Relaxed structures: Zr3Pt2NiGe3

Biaxial strain was applied to Zr3Pt2NiGe3 in the (11-20) plane. Positive strain is tensile. Indices refer to the conventional cell of the ordered crystal (P3m1). On the cubic axes of the simpler crystal in which Ni and Pt aren't told apart, (11-20) is of the type {110}. The atoms and the rest of the lattice relaxed, so that the only stress is the imposed one.

Zr3Pt2NiGe3 (P3m1), relaxed in r2SCAN+SOC:
{"group": "P3m1", "cell": {"a": 4.293, "c": 10.515}, "sites": [["Ge", "1a", 0, 0, 0.8442], ["Ge", "1b", "1/3", "2/3", 0.4987], ["Ge", "1c", "2/3", "1/3", 0.1589], ["Ni", "1a", 0, 0, 0.0822], ["Pt", "1b", "1/3", "2/3", 0.7548], ["Pt", "1c", "2/3", "1/3", 0.4129], ["Zr", "1a", 0, 0, 0.3226], ["Zr", "1b", "1/3", "2/3", 0.0085], ["Zr", "1c", "2/3", "1/3", 0.6672]]}

Zr3Pt2NiGe3 (P3m1), -1% biaxial strain in the (11-20) plane, relaxed in HSE06:
{"group": "Cm", "cell": {"a": 7.347, "b": 4.319, "c": 10.383, "beta": 90.0}, "sites": [["Ge", "2a", 0.1653, 0.5, 0.8436], ["Ge", "2a", 0.3336, 0, 0.1587], ["Ge", "2a", 0.4993, 0.5, 0.4984], ["Ni", "2a", 0.1658, 0.5, 0.082], ["Pt", "2a", 0.3334, 0, 0.4128], ["Pt", "2a", 0.4994, 0.5, 0.7545], ["Zr", "2a", 0.0001, 0, 0.0094], ["Zr", "2a", 0.1685, 0.5, 0.323], ["Zr", "2a", 0.3346, 0, 0.6678]]}

Zr3Pt2NiGe3 (P3m1), -1% biaxial strain in the (11-20) plane, relaxed in PBEsol:
{"group": "Cm", "cell": {"a": 7.321, "b": 4.306, "c": 10.352, "beta": 90.0}, "sites": [["Ge", "2a", 0.1651, 0.5, 0.8442], ["Ge", "2a", 0.3336, 0, 0.1581], ["Ge", "2a", 0.4992, 0.5, 0.4985], ["Ni", "2a", 0.1657, 0.5, 0.082], ["Pt", "2a", 0.3335, 0, 0.4125], ["Pt", "2a", 0.4993, 0.5, 0.7547], ["Zr", "2a", 0.0002, 0, 0.0097], ["Zr", "2a", 0.1687, 0.5, 0.3226], ["Zr", "2a", 0.3347, 0, 0.6678]]}

Zr3Pt2NiGe3 (P3m1), -1% biaxial strain in the (11-20) plane, relaxed in r2SCAN:
{"group": "Cm", "cell": {"a": 7.365, "b": 4.331, "c": 10.415, "beta": 90.0}, "sites": [["Ge", "2a", 0.1653, 0.5, 0.8442], ["Ge", "2a", 0.3337, 0, 0.1584], ["Ge", "2a", 0.4993, 0.5, 0.4984], ["Ni", "2a", 0.1657, 0.5, 0.082], ["Pt", "2a", 0.3334, 0, 0.4126], ["Pt", "2a", 0.4993, 0.5, 0.7545], ["Zr", "2a", 0.0001, 0, 0.0093], ["Zr", "2a", 0.1686, 0.5, 0.3228], ["Zr", "2a", 0.3346, 0, 0.6678]]}

Zr3Pt2NiGe3 (P3m1), -1% biaxial strain in the (11-20) plane, relaxed in r2SCAN+SOC:
{"group": "Cm", "cell": {"a": 7.362, "b": 4.329, "c": 10.41, "beta": 90.0}, "sites": [["Ge", "2a", 0.1653, 0.5, 0.8439], ["Ge", "2a", 0.3337, 0, 0.1585], ["Ge", "2a", 0.4993, 0.5, 0.4984], ["Ni", "2a", 0.1657, 0.5, 0.0819], ["Pt", "2a", 0.3334, 0, 0.4127], ["Pt", "2a", 0.4993, 0.5, 0.7546], ["Zr", "2a", 0.0001, 0, 0.0093], ["Zr", "2a", 0.1685, 0.5, 0.3229], ["Zr", "2a", 0.3346, 0, 0.6678]]}

Zr3Pt2NiGe3 (P3m1), -0.5% biaxial strain in the (11-20) plane, relaxed in HSE06:
{"group": "Cm", "cell": {"a": 7.384, "b": 4.301, "c": 10.435, "beta": 90.0}, "sites": [["Ge", "2a", 0.166, 0.5, 0.8437], ["Ge", "2a", 0.3335, 0, 0.1589], ["Ge", "2a", 0.4996, 0.5, 0.4985], ["Ni", "2a", 0.1662, 0.5, 0.0821], ["Pt", "2a", 0.3334, 0, 0.4129], ["Pt", "2a", 0.4997, 0.5, 0.7546], ["Zr", "2a", 0.0001, 0, 0.0089], ["Zr", "2a", 0.1676, 0.5, 0.3229], ["Zr", "2a", 0.3339, 0, 0.6675]]}

Zr3Pt2NiGe3 (P3m1), -0.5% biaxial strain in the (11-20) plane, relaxed in PBEsol:
{"group": "Cm", "cell": {"a": 7.358, "b": 4.288, "c": 10.404, "beta": 90.0}, "sites": [["Ge", "2a", 0.1659, 0.5, 0.8443], ["Ge", "2a", 0.3335, 0, 0.1583], ["Ge", "2a", 0.4996, 0.5, 0.4987], ["Ni", "2a", 0.1662, 0.5, 0.0821], ["Pt", "2a", 0.3334, 0, 0.4126], ["Pt", "2a", 0.4997, 0.5, 0.7547], ["Zr", "2a", 0.0001, 0, 0.0093], ["Zr", "2a", 0.1677, 0.5, 0.3225], ["Zr", "2a", 0.334, 0, 0.6674]]}

Zr3Pt2NiGe3 (P3m1), -0.5% biaxial strain in the (11-20) plane, relaxed in r2SCAN:
{"group": "Cm", "cell": {"a": 7.403, "b": 4.313, "c": 10.468, "beta": 90.0}, "sites": [["Ge", "2a", 0.166, 0.5, 0.8443], ["Ge", "2a", 0.3335, 0, 0.1586], ["Ge", "2a", 0.4996, 0.5, 0.4986], ["Ni", "2a", 0.1662, 0.5, 0.0821], ["Pt", "2a", 0.3334, 0, 0.4127], ["Pt", "2a", 0.4997, 0.5, 0.7546], ["Zr", "2a", 0, 0, 0.0089], ["Zr", "2a", 0.1676, 0.5, 0.3227], ["Zr", "2a", 0.334, 0, 0.6675]]}

Zr3Pt2NiGe3 (P3m1), -0.5% biaxial strain in the (11-20) plane, relaxed in r2SCAN+SOC:
{"group": "Cm", "cell": {"a": 7.399, "b": 4.311, "c": 10.463, "beta": 90.0}, "sites": [["Ge", "2a", 0.166, 0.5, 0.8441], ["Ge", "2a", 0.3335, 0, 0.1587], ["Ge", "2a", 0.4997, 0.5, 0.4986], ["Ni", "2a", 0.1662, 0.5, 0.082], ["Pt", "2a", 0.3334, 0, 0.4128], ["Pt", "2a", 0.4997, 0.5, 0.7547], ["Zr", "2a", 0.0001, 0, 0.0089], ["Zr", "2a", 0.1676, 0.5, 0.3228], ["Zr", "2a", 0.334, 0, 0.6675]]}

Zr3Pt2NiGe3 (P3m1), +0.5% biaxial strain in the (11-20) plane, relaxed in HSE06:
{"group": "Cm", "cell": {"a": 7.458, "b": 4.267, "c": 10.54, "beta": 90.0}, "sites": [["Ge", "2a", 0.1668, 0.5, 0.8407], ["Ge", "2a", 0.3327, 0, 0.156], ["Ge", "2a", 0.4996, 0.5, 0.5011], ["Ni", "2a", 0.3329, 0, 0.9177], ["Pt", "2a", 0.1667, 0.5, 0.5868], ["Pt", "2a", 0.4997, 0.5, 0.2453], ["Zr", "2a", 0.0001, 0, 0.9918], ["Zr", "2a", 0.1673, 0.5, 0.333], ["Zr", "2a", 0.3342, 0, 0.6774]]}

Zr3Pt2NiGe3 (P3m1), +0.5% biaxial strain in the (11-20) plane, relaxed in PBEsol:
{"group": "Cm", "cell": {"a": 7.432, "b": 4.251, "c": 10.509, "beta": 90.0}, "sites": [["Ge", "2a", 0.1668, 0.5, 0.8413], ["Ge", "2a", 0.3326, 0, 0.1553], ["Ge", "2a", 0.4996, 0.5, 0.5009], ["Ni", "2a", 0.3328, 0, 0.9176], ["Pt", "2a", 0.1668, 0.5, 0.5872], ["Pt", "2a", 0.4997, 0.5, 0.2451], ["Zr", "2a", 0.0001, 0, 0.9916], ["Zr", "2a", 0.1673, 0.5, 0.3332], ["Zr", "2a", 0.3343, 0, 0.6778]]}

Zr3Pt2NiGe3 (P3m1), +0.5% biaxial strain in the (11-20) plane, relaxed in r2SCAN:
{"group": "Cm", "cell": {"a": 7.477, "b": 4.277, "c": 10.573, "beta": 90.0}, "sites": [["Ge", "2a", 0.1669, 0.5, 0.8411], ["Ge", "2a", 0.3326, 0, 0.1554], ["Ge", "2a", 0.4996, 0.5, 0.5011], ["Ni", "2a", 0.3328, 0, 0.9177], ["Pt", "2a", 0.1667, 0.5, 0.587], ["Pt", "2a", 0.4997, 0.5, 0.2452], ["Zr", "2a", 0, 0, 0.9919], ["Zr", "2a", 0.1673, 0.5, 0.3331], ["Zr", "2a", 0.3343, 0, 0.6776]]}

Zr3Pt2NiGe3 (P3m1), +0.5% biaxial strain in the (11-20) plane, relaxed in r2SCAN+SOC:
{"group": "Cm", "cell": {"a": 7.474, "b": 4.276, "c": 10.568, "beta": 90.0}, "sites": [["Ge", "2a", 0.1669, 0.5, 0.841], ["Ge", "2a", 0.3327, 0, 0.1556], ["Ge", "2a", 0.4997, 0.5, 0.5011], ["Ni", "2a", 0.3328, 0, 0.9177], ["Pt", "2a", 0.1667, 0.5, 0.5869], ["Pt", "2a", 0.4997, 0.5, 0.2451], ["Zr", "2a", 0, 0, 0.9919], ["Zr", "2a", 0.1673, 0.5, 0.3331], ["Zr", "2a", 0.3343, 0, 0.6775]]}

Zr3Pt2NiGe3 (P3m1), +1% biaxial strain in the (11-20) plane, relaxed in HSE06:
{"group": "Cm", "cell": {"a": 7.495, "b": 4.25, "c": 10.592, "beta": 90.0}, "sites": [["Ge", "2a", 0.1669, 0.5, 0.8405], ["Ge", "2a", 0.332, 0, 0.1559], ["Ge", "2a", 0.4993, 0.5, 0.5009], ["Ni", "2a", 0.3325, 0, 0.9177], ["Pt", "2a", 0.1668, 0.5, 0.5867], ["Pt", "2a", 0.4994, 0.5, 0.2452], ["Zr", "2a", 0.0001, 0, 0.9922], ["Zr", "2a", 0.1679, 0.5, 0.3333], ["Zr", "2a", 0.3351, 0, 0.6775]]}

Zr3Pt2NiGe3 (P3m1), +1% biaxial strain in the (11-20) plane, relaxed in PBEsol:
{"group": "Cm", "cell": {"a": 7.469, "b": 4.233, "c": 10.561, "beta": 90.0}, "sites": [["Ge", "2a", 0.167, 0.5, 0.8411], ["Ge", "2a", 0.3318, 0, 0.1551], ["Ge", "2a", 0.4992, 0.5, 0.5007], ["Ni", "2a", 0.3323, 0, 0.9175], ["Pt", "2a", 0.1669, 0.5, 0.5871], ["Pt", "2a", 0.4994, 0.5, 0.245], ["Zr", "2a", 0.0002, 0, 0.992], ["Zr", "2a", 0.168, 0.5, 0.3335], ["Zr", "2a", 0.3354, 0, 0.678]]}

Zr3Pt2NiGe3 (P3m1), +1% biaxial strain in the (11-20) plane, relaxed in r2SCAN:
{"group": "Cm", "cell": {"a": 7.514, "b": 4.26, "c": 10.625, "beta": 90.0}, "sites": [["Ge", "2a", 0.1671, 0.5, 0.841], ["Ge", "2a", 0.3319, 0, 0.1552], ["Ge", "2a", 0.4993, 0.5, 0.5009], ["Ni", "2a", 0.3323, 0, 0.9176], ["Pt", "2a", 0.1668, 0.5, 0.5869], ["Pt", "2a", 0.4994, 0.5, 0.2452], ["Zr", "2a", 0.0001, 0, 0.9923], ["Zr", "2a", 0.1679, 0.5, 0.3334], ["Zr", "2a", 0.3352, 0, 0.6777]]}

Zr3Pt2NiGe3 (P3m1), +1% biaxial strain in the (11-20) plane, relaxed in r2SCAN+SOC:
{"group": "Cm", "cell": {"a": 7.511, "b": 4.258, "c": 10.62, "beta": 90.0}, "sites": [["Ge", "2a", 0.1671, 0.5, 0.8408], ["Ge", "2a", 0.332, 0, 0.1555], ["Ge", "2a", 0.4993, 0.5, 0.5009], ["Ni", "2a", 0.3323, 0, 0.9176], ["Pt", "2a", 0.1668, 0.5, 0.5868], ["Pt", "2a", 0.4994, 0.5, 0.2451], ["Zr", "2a", 0.0001, 0, 0.9923], ["Zr", "2a", 0.1679, 0.5, 0.3333], ["Zr", "2a", 0.3352, 0, 0.6776]]}

Zr3Pt2NiGe3 (P3m1), +1% biaxial strain in the (11-20) plane, other dimensions held, relaxed in HSE06:
{"group": "Cm", "cell": {"a": 7.495, "b": 4.284, "c": 10.592, "beta": 90.0}, "sites": [["Ge", "2a", 0.1668, 0.5, 0.8406], ["Ge", "2a", 0.3326, 0, 0.1562], ["Ge", "2a", 0.4996, 0.5, 0.5011], ["Ni", "2a", 0.3328, 0, 0.9177], ["Pt", "2a", 0.1667, 0.5, 0.5867], ["Pt", "2a", 0.4997, 0.5, 0.2453], ["Zr", "2a", 0.0001, 0, 0.9921], ["Zr", "2a", 0.1673, 0.5, 0.333], ["Zr", "2a", 0.3343, 0, 0.6771]]}

Zr3Pt2NiGe3 (P3m1), +1% biaxial strain in the (11-20) plane, other dimensions held, relaxed in PBEsol:
{"group": "Cm", "cell": {"a": 7.469, "b": 4.269, "c": 10.561, "beta": 90.0}, "sites": [["Ge", "2a", 0.1668, 0.5, 0.8411], ["Ge", "2a", 0.3325, 0, 0.1554], ["Ge", "2a", 0.4996, 0.5, 0.501], ["Ni", "2a", 0.3328, 0, 0.9176], ["Pt", "2a", 0.1668, 0.5, 0.5871], ["Pt", "2a", 0.4997, 0.5, 0.2452], ["Zr", "2a", 0.0001, 0, 0.9919], ["Zr", "2a", 0.1674, 0.5, 0.3332], ["Zr", "2a", 0.3344, 0, 0.6776]]}

Zr3Pt2NiGe3 (P3m1), +1% biaxial strain in the (11-20) plane, other dimensions held, relaxed in r2SCAN:
{"group": "Cm", "cell": {"a": 7.514, "b": 4.295, "c": 10.625, "beta": 90.0}, "sites": [["Ge", "2a", 0.1669, 0.5, 0.841], ["Ge", "2a", 0.3326, 0, 0.1555], ["Ge", "2a", 0.4996, 0.5, 0.5011], ["Ni", "2a", 0.3328, 0, 0.9176], ["Pt", "2a", 0.1667, 0.5, 0.5869], ["Pt", "2a", 0.4996, 0.5, 0.2453], ["Zr", "2a", 0, 0, 0.9922], ["Zr", "2a", 0.1673, 0.5, 0.3331], ["Zr", "2a", 0.3343, 0, 0.6773]]}

Zr3Pt2NiGe3 (P3m1), +1% biaxial strain in the (11-20) plane, other dimensions held, relaxed in r2SCAN+SOC:
{"group": "Cm", "cell": {"a": 7.511, "b": 4.293, "c": 10.62, "beta": 90.0}, "sites": [["Ge", "2a", 0.1669, 0.5, 0.8409], ["Ge", "2a", 0.3326, 0, 0.1557], ["Ge", "2a", 0.4996, 0.5, 0.5012], ["Ni", "2a", 0.3328, 0, 0.9177], ["Pt", "2a", 0.1667, 0.5, 0.5868], ["Pt", "2a", 0.4996, 0.5, 0.2452], ["Zr", "2a", 0, 0, 0.9922], ["Zr", "2a", 0.1673, 0.5, 0.333], ["Zr", "2a", 0.3343, 0, 0.6772]]}
